Relaxed structures: Ba5SSe4

In Ba5SSe4, one Se atom in 20 (site 2 of 2) was replaced by P or Cl. All runs used one cell of 50 atoms, in which the atoms and the lattice relaxed.

Ba5SSe4 (Immm), relaxed in r2SCAN+D3(BJ) (our DFT code):
{"group": "Immm", "cell": {"a": 4.641, "b": 6.571, "c": 23.223}, "sites": [["Ba", "2a", 0, 0, 0], ["Ba", "4i", 0, 0, 0.2007], ["Ba", "4i", 0, 0, 0.4036], ["S", "2d", 0, 0.5, 0], ["Se", "4j", 0, 0.5, 0.1984], ["Se", "4j", 0, 0.5, 0.4004]]}

P substituting for Se (site 2 of 2) in Ba5SSe4 (Immm), 1 in 20, spin-polarized, relaxed in r2SCAN (our DFT code):
50
Lattice="-9.3451 6.6156 0 -6.9939 -3.2866 -11.6851 -6.9939 -3.2866 11.6851" pbc="T T T"
S -11.671 0.024 -11.674
Ba -6.998 -3.285 -6.997
Se -11.68 0.011 -7.033
Ba -11.672 3.32 -6.993
Ba -14.027 0.003 -4.69
Ba -9.338 0.017 -4.689
P -13.994 -3.274 -4.634
Se -9.324 -3.277 -4.637
Se -14.009 3.299 -4.638
Ba -6.997 -3.285 -2.252
Se -20.993 0.03 -2.321
Se -16.34 0.038 -2.321
Se -11.681 0.01 -2.343
Se -7 0.013 -2.332
Ba -11.672 3.32 -2.257
Ba -7.003 3.311 -2.252
Ba -16.33 -3.254 -2.24
Ba -11.657 -3.294 -2.24
Ba -13.985 -6.571 -0.002
S -13.994 -3.274 0.022
S -9.323 -3.285 0.011
Ba -18.666 0.034 0.009
Ba -14.003 0.023 -0.002
Ba -9.335 0.015 -0.007
Ba -4.664 0.011 -0.007
S -14.003 3.328 -0.006
S -9.342 3.313 -0.006
Ba -11.672 3.32 2.244
Ba -16.329 -3.272 2.259
Ba -11.659 -3.276 2.259
Ba -6.991 -3.285 2.255
Se -20.998 0.04 2.331
Se -16.334 0.027 2.331
Se -11.67 0.023 2.316
Se -7 0.013 2.307
Se -2.33 0.002 2.316
Ba -7.009 3.31 2.255
Se -13.994 -3.274 4.642
Se -13.999 3.316 4.631
Se -9.346 3.325 4.631
Se -9.314 -3.273 4.652
Ba -13.996 0.024 4.688
Ba -9.337 0.033 4.676
Ba -4.663 -0.008 4.676
Ba -11.656 -3.279 6.996
Ba -6.967 -3.265 6.995
Se -11.67 0.016 7.048
Se -16.33 0.055 7.047
Ba -11.672 3.32 6.998
Se -9.313 -3.271 9.343

P substituting for Se (site 2 of 2) in Ba5SSe4 (Immm), 1 in 20, spin-polarized, relaxed in PBEsol (our DFT code):
50
Lattice="-9.205 6.4993 0 -6.8979 -3.2414 -11.5116 -6.8979 -3.2414 11.5116" pbc="T T T"
S -11.509 0.011 -11.501
Ba -11.492 -3.241 -6.895
Se -11.504 0.007 -6.936
Ba -16.106 3.254 -6.894
Ba -11.503 3.255 -6.894
P -13.798 -3.236 -4.563
Se -9.184 -3.23 -4.565
Ba -13.81 -0.035 -4.621
Ba -9.201 0.015 -4.622
Se -13.803 3.207 -4.566
Se -20.698 0.016 -2.296
Se -16.103 0.011 -2.296
Se -11.505 0.006 -2.306
Se -6.9 0.005 -2.301
Ba -16.104 -3.232 -2.211
Ba -11.493 -3.241 -2.211
Ba -16.106 3.254 -2.214
Ba -11.503 3.255 -2.213
Ba -6.9 3.255 -2.214
Ba -13.793 -6.478 -0.004
S -13.798 -3.236 0.017
S -9.19 -3.242 0.01
Ba -18.401 0.013 0.004
Ba -13.803 0.005 -0.004
Ba -9.2 0.005 -0.002
Ba -4.6 0.005 -0.002
S -13.801 3.258 -0.002
S -9.204 3.251 -0.002
Ba -16.098 -3.236 2.219
Ba -11.498 -3.237 2.219
Ba -6.895 -3.239 2.22
Ba -6.906 3.249 2.22
Ba -11.503 3.255 2.213
Se -20.7 0.016 2.296
Se -16.101 0.01 2.296
Se -11.507 0.01 2.284
Se -6.9 0.005 2.281
Se -2.294 0 2.284
Se -13.798 -3.236 4.571
Se -9.194 -3.238 4.575
Ba -13.798 0.014 4.618
Ba -9.206 0.01 4.616
Se -13.799 3.256 4.566
Se -9.206 3.253 4.566
Ba -11.497 -3.246 6.89
Ba -6.888 -3.197 6.89
Se -11.514 -0.001 6.946
Se -16.101 0.061 6.945
Ba -11.503 3.255 6.891
Se -9.194 -3.237 9.206

P substituting for Se (site 2 of 2) in Ba5SSe4 (Immm), 1 in 20, spin-polarized, relaxed in r2SCAN+D3(BJ) (our DFT code):
50
Lattice="-9.2923 6.5871 0 -6.9501 -3.2664 -11.6253 -6.9501 -3.2664 11.6253" pbc="T T T"
S -11.596 0.03 -11.616
Ba -6.958 -3.263 -6.96
Se -11.612 0.016 -6.998
Ba -11.604 3.31 -6.955
Ba -13.948 0.017 -4.666
Ba -9.283 0.021 -4.666
P -13.908 -3.25 -4.61
Se -9.278 -3.257 -4.612
Se -13.93 3.298 -4.613
Se -9.278 3.322 -4.613
Se -20.863 0.035 -2.306
Se -11.612 0.014 -2.332
Se -6.958 0.016 -2.322
Se -16.245 0.052 -2.306
Ba -11.593 -3.276 -2.225
Ba -6.957 -3.263 -2.24
Ba -16.223 -3.225 -2.225
Ba -11.604 3.31 -2.247
Ba -6.959 3.296 -2.24
Ba -13.897 -6.532 0
S -13.908 -3.25 0.025
S -9.269 -3.264 0.009
Ba -18.554 0.043 0.011
Ba -13.918 0.031 0
Ba -9.281 0.019 -0.01
Ba -4.635 0.013 -0.01
S -13.922 3.318 -0.008
S -9.286 3.302 -0.008
Ba -6.947 -3.266 2.241
Ba -11.604 3.31 2.231
Ba -6.968 3.298 2.241
Ba -11.585 -3.253 2.251
Ba -16.23 -3.247 2.251
Se -16.234 0.036 2.323
Se -11.595 0.029 2.307
Se -6.958 0.016 2.292
Se -2.32 0.003 2.307
Se -20.873 0.051 2.323
Se -13.908 -3.25 4.618
Se -9.254 -3.249 4.627
Se -13.912 3.302 4.602
Se -9.295 3.318 4.602
Ba -13.908 0.03 4.665
Ba -9.272 0.041 4.651
Ba -4.643 -0.009 4.651
Ba -11.582 -3.255 6.959
Ba -6.917 -3.251 6.959
Se -11.587 0.023 7.013
Ba -11.604 3.31 6.961
Se -9.253 -3.248 9.293

P substituting for Se (site 2 of 2) in Ba5SSe4 (Immm), 1 in 20, spin-polarized, relaxed in HSE06 (our DFT code):
50
Lattice="-9.3095 6.6126 0 -6.9643 -3.281 -11.6695 -6.9643 -3.281 11.6695" pbc="T T T"
Ba -6.975 -3.276 -6.985
Se -11.636 0.012 -7.026
Ba -11.626 3.321 -6.979
Ba -13.979 0.031 -4.684
Ba -9.305 0.015 -4.684
P -13.936 -3.266 -4.63
Se -9.314 -3.276 -4.631
Se -13.959 3.326 -4.631
Se -9.294 3.317 -4.631
Se -20.903 0.029 -2.31
Se -11.636 0.011 -2.336
Se -6.971 0.015 -2.33
Se -16.278 0.052 -2.31
Ba -11.626 3.321 -2.256
Ba -11.627 -3.294 -2.225
Ba -6.974 -3.276 -2.248
Ba -16.245 -3.237 -2.225
Ba -6.969 3.306 -2.248
S -18.578 -3.253 0.006
S -13.936 -3.266 0.028
S -9.294 -3.279 0.006
Ba -18.591 0.04 0.012
Ba -13.944 0.033 0.002
Ba -9.3 0.018 -0.013
Ba -4.643 0.013 -0.013
S -13.95 3.329 -0.009
S -9.302 3.314 -0.009
Ba -9.308 6.61 0.002
Ba -16.273 3.33 2.246
Ba -11.626 3.321 2.237
Ba -6.98 3.313 2.246
Ba -16.263 -3.263 2.26
Ba -11.608 -3.269 2.26
Se -20.916 0.048 2.332
Se -16.265 0.033 2.332
Se -11.613 0.028 2.316
Se -6.971 0.015 2.293
Se -2.33 0.003 2.316
Se -13.936 -3.266 4.638
Se -9.272 -3.263 4.644
Se -13.938 3.31 4.618
Se -9.315 3.333 4.618
Ba -13.932 0.025 4.685
Ba -9.28 0.044 4.662
Ba -4.663 -0.013 4.662
Ba -11.602 -3.265 6.986
Se -11.593 0.025 7.039
Ba -16.238 3.331 6.986
Ba -11.626 3.321 6.987
Se -9.271 -3.261 9.333

P substituting for Se (site 2 of 2) in Ba5SSe4 (Immm), 1 in 20, spin-polarized, relaxed in r2SCAN0 (VASP):
50
Lattice="-9.2808 6.5884 0 -6.9562 -3.288 -11.6668 -6.9562 -3.288 11.6668" pbc="T T T"
S -11.594 0.009 -11.659
Ba -6.966 -3.283 -6.985
Se -11.613 -0.007 -7.023
Ba -11.598 3.298 -6.979
Ba -13.952 0.006 -4.682
Ba -9.286 0.001 -4.682
P -13.914 -3.284 -4.628
Se -9.296 -3.285 -4.63
Se -13.926 3.296 -4.631
Se -9.271 3.3 -4.631
Ba -6.965 -3.283 -2.251
Se -20.862 -0.006 -2.311
Se -16.247 0.026 -2.311
Se -11.614 -0.009 -2.338
Se -6.958 0.004 -2.33
Ba -11.598 3.298 -2.259
Ba -6.951 3.29 -2.251
Ba -16.224 -3.26 -2.228
Ba -11.604 -3.309 -2.228
S -13.914 -3.284 0.027
S -9.279 -3.289 0.008
Ba -18.555 0.01 0.012
Ba -13.918 0.009 0.001
Ba -9.282 0.003 -0.012
Ba -4.634 0.005 -0.012
S -13.917 3.302 -0.009
S -9.28 3.294 -0.009
Ba -9.279 6.587 0.001
Ba -16.235 3.3 2.25
Ba -11.598 3.298 2.239
Ba -6.962 3.296 2.25
Ba -16.237 -3.285 2.263
Ba -11.591 -3.283 2.263
Se -20.875 0.013 2.331
Se -16.234 0.007 2.331
Se -11.593 0.008 2.315
Se -6.958 0.004 2.296
Se -2.323 -0.001 2.315
Se -13.914 -3.284 4.637
Se -9.259 -3.273 4.644
Se -13.906 3.283 4.618
Se -9.291 3.313 4.618
Ba -13.906 0.002 4.682
Ba -9.267 0.028 4.66
Ba -4.649 -0.021 4.66
Ba -11.586 -3.281 6.985
Se -11.577 0.005 7.037
Ba -16.201 3.301 6.985
Ba -11.598 3.298 6.987
Se -9.258 -3.272 9.329

Cl substituting for Se (site 2 of 2) in Ba5SSe4 (Immm), 1 in 20, relaxed in r2SCAN (our DFT code):
50
Lattice="-9.3181 6.5973 0 -6.986 -3.295 -11.6535 -6.986 -3.295 11.6535" pbc="T T T"
Ba -11.592 -3.293 -7.031
Ba -6.986 -3.294 -6.976
Se -11.662 -0.018 -7.012
Ba -11.646 3.301 -6.985
Ba -9.313 0.003 -4.676
Ba -13.972 0.073 -4.678
Cl -13.973 -3.293 -4.636
Se -9.353 -3.295 -4.625
Se -13.976 3.296 -4.625
Se -9.316 3.306 -4.625
Se -20.978 0.031 -2.338
Se -16.287 -0.019 -2.338
Se -11.662 -0.019 -2.337
Se -6.987 0.002 -2.319
Ba -16.359 -3.294 -2.182
Ba -11.587 -3.292 -2.182
Ba -16.302 3.302 -2.245
Ba -11.646 3.301 -2.237
Ba -6.99 3.3 -2.245
S -18.625 -3.29 -0.005
S -13.973 -3.293 -0.034
S -9.321 -3.296 -0.005
Ba -18.632 0.006 0.001
Ba -13.976 0.007 0.002
Ba -9.312 0.014 -0.005
Ba -4.662 -0.01 -0.005
S -13.975 3.304 -0.001
S -9.318 3.298 -0.001
Ba -9.316 6.594 0.002
Ba -16.302 3.3 2.243
Ba -11.646 3.301 2.243
Ba -6.99 3.302 2.243
Ba -16.297 -3.286 2.254
Ba -11.649 -3.299 2.254
Se -20.96 0.007 2.322
Se -16.304 0.004 2.322
Se -11.642 0.003 2.323
Se -6.987 0.002 2.35
Se -2.332 0.001 2.323
Se -13.973 -3.293 4.625
Se -9.298 -3.272 4.642
Ba -9.368 0.002 4.622
Se -13.992 3.324 4.642
Se -9.301 3.278 4.642
Ba -13.974 0.004 4.677
Ba -11.647 -3.294 6.977
Se -11.607 0.004 7.029
Ba -16.306 3.233 6.975
Ba -11.646 3.301 6.976
Se -9.298 -3.272 9.316

Cl substituting for Se (site 2 of 2) in Ba5SSe4 (Immm), 1 in 20, relaxed in PBEsol (our DFT code):
50
Lattice="-9.1792 6.4991 0 -6.8815 -3.2454 -11.4796 -6.8815 -3.2454 11.4796" pbc="T T T"
Ba -11.424 -3.243 -6.92
Ba -6.882 -3.245 -6.87
Se -11.486 -0.016 -6.911
Ba -11.472 3.252 -6.879
Cl -13.764 -3.243 -4.565
Se -9.212 -3.244 -4.553
Ba -9.173 0.006 -4.608
Ba -13.764 0.065 -4.61
Se -13.767 3.243 -4.554
Se -9.177 3.261 -4.554
Se -20.664 0.03 -2.304
Se -16.043 -0.017 -2.304
Se -11.487 -0.016 -2.303
Se -6.883 0.002 -2.287
Ba -16.111 -3.244 -2.152
Ba -11.418 -3.242 -2.152
Ba -16.059 3.253 -2.21
Ba -11.472 3.252 -2.201
Ba -6.885 3.251 -2.21
S -18.344 -3.24 -0.007
S -13.764 -3.243 -0.032
S -9.184 -3.246 -0.007
Ba -18.354 0.007 0.001
Ba -13.766 0.009 0.003
Ba -9.173 0.014 -0.005
Ba -4.592 -0.009 -0.005
S -9.179 3.249 -0.001
S -13.766 3.255 -0.001
Ba -9.178 6.495 0.003
Ba -16.053 -3.237 2.218
Ba -11.475 -3.249 2.218
Ba -16.059 3.251 2.206
Ba -11.472 3.252 2.208
Ba -6.885 3.253 2.206
Se -20.647 0.008 2.289
Se -16.06 0.005 2.289
Se -11.466 0.004 2.293
Se -6.883 0.002 2.314
Se -2.299 0.001 2.293
Se -13.764 -3.243 4.554
Se -9.161 -3.225 4.569
Ba -13.765 0.005 4.609
Ba -9.222 0.002 4.56
Se -9.162 3.23 4.569
Se -13.783 3.274 4.569
Ba -11.474 -3.246 6.871
Se -11.435 0.004 6.926
Ba -16.062 3.194 6.87
Ba -11.472 3.252 6.871
Se -9.16 -3.224 9.176

Cl substituting for Se (site 2 of 2) in Ba5SSe4 (Immm), 1 in 20, relaxed in r2SCAN+D3(BJ) (our DFT code):
50
Lattice="-9.2677 6.5611 0 -6.9481 -3.2768 -11.591 -6.9481 -3.2768 11.591" pbc="T T T"
Ba -11.534 -3.274 -6.99
Se -11.598 -0.017 -6.976
Ba -6.948 -3.277 -6.938
Ba -11.583 3.283 -6.947
Ba -9.261 0.005 -4.652
Ba -13.896 0.067 -4.653
Cl -13.897 -3.274 -4.605
Se -9.302 -3.276 -4.599
Se -13.9 3.277 -4.599
Se -9.266 3.289 -4.599
Se -20.864 0.031 -2.327
Se -16.198 -0.019 -2.327
Se -11.598 -0.018 -2.326
Se -6.949 0.002 -2.309
Ba -16.266 -3.276 -2.175
Ba -11.528 -3.273 -2.175
Ba -16.214 3.283 -2.233
Ba -11.583 3.283 -2.226
Ba -6.952 3.282 -2.233
S -13.897 -3.274 -0.033
S -9.271 -3.277 -0.006
Ba -18.531 0.006 0.001
Ba -13.9 0.009 0.003
Ba -9.262 0.013 -0.005
Ba -4.637 -0.009 -0.005
S -13.899 3.285 -0.001
S -9.267 3.28 -0.001
Ba -9.266 6.557 0.003
Ba -16.208 -3.268 2.242
Ba -11.586 -3.281 2.242
Ba -16.215 3.282 2.23
Ba -11.583 3.283 2.231
Ba -6.951 3.284 2.23
Se -20.847 0.007 2.311
Se -16.215 0.005 2.311
Se -11.578 0.004 2.313
Se -6.949 0.002 2.338
Se -2.32 0.001 2.313
Se -13.897 -3.274 4.599
Se -9.248 -3.255 4.615
Ba -9.312 0.002 4.601
Se -13.915 3.306 4.616
Se -9.25 3.26 4.616
Ba -13.898 0.004 4.653
Ba -11.585 -3.277 6.939
Ba -16.218 3.222 6.938
Ba -11.583 3.283 6.939
Se -11.545 0.004 6.992
Se -9.248 -3.254 9.265
S -11.576 0.005 11.585

Cl substituting for Se (site 2 of 2) in Ba5SSe4 (Immm), 1 in 20, relaxed in HSE06 (our DFT code):
50
Lattice="-9.2947 6.5837 0 -6.9671 -3.2862 -11.6393 -6.9671 -3.2862 11.6393" pbc="T T T"
Ba -11.555 -3.285 -7.031
Ba -6.963 -3.285 -6.971
Se -11.637 -0.018 -6.999
Ba -11.616 3.295 -6.982
Ba -9.289 0.005 -4.672
Ba -13.938 0.077 -4.673
Cl -13.936 -3.283 -4.631
Se -9.324 -3.281 -4.619
Se -13.937 3.287 -4.618
Se -9.295 3.304 -4.618
Se -20.921 0.037 -2.337
Se -16.245 -0.019 -2.337
Se -11.636 -0.014 -2.339
Se -6.969 0.003 -2.317
Ba -16.323 -3.283 -2.167
Ba -11.549 -3.282 -2.167
Ba -16.257 3.294 -2.237
Ba -11.616 3.295 -2.229
Ba -6.975 3.296 -2.237
Ba -13.929 -6.571 0.002
S -13.936 -3.283 -0.028
S -9.291 -3.285 -0.003
Ba -18.583 0.009 0.002
Ba -13.942 0.005 0.002
Ba -9.29 0.015 -0.004
Ba -4.647 -0.008 -0.004
S -13.931 3.302 0.001
S -9.301 3.288 0.001
Ba -16.253 -3.275 2.249
Ba -11.618 -3.291 2.249
Ba -16.258 3.293 2.239
Ba -11.616 3.295 2.239
Ba -6.974 3.297 2.239
Se -20.902 0.012 2.315
Se -16.264 0.006 2.315
Se -11.617 0.007 2.318
Se -6.969 0.003 2.336
Se -2.321 0 2.318
Se -13.936 -3.283 4.623
Se -9.268 -3.262 4.64
Ba -9.35 0.005 4.608
Se -13.955 3.319 4.639
Se -9.277 3.272 4.639
Ba -13.941 0.005 4.668
Ba -11.615 -3.285 6.967
Se -11.581 0.002 7.02
Ba -16.262 3.227 6.966
Ba -11.616 3.295 6.968
Se -9.269 -3.265 9.301
S -11.613 0.005 11.636
